Relaxed structures: IrNiSi2

In IrNiSi2, every Ni atom was replaced by Pd or Pt. Each began in the structure of IrNiSi2, and the atoms and the lattice relaxed within its symmetry.

IrPdSi2 (Pmm2), held on the lattice of IrNiSi2, relaxed in PBEsol (VASP):
{"group": "Pmm2", "cell": {"a": 2.906, "b": 3.47, "c": 4.933}, "sites": [["Ir", "1a", 0, 0, 0.6715], ["Pd", "1d", 0.5, 0.5, 0.3275], ["Si", "1a", 0, 0, 0.1555], ["Si", "1d", 0.5, 0.5, 0.8456]]}
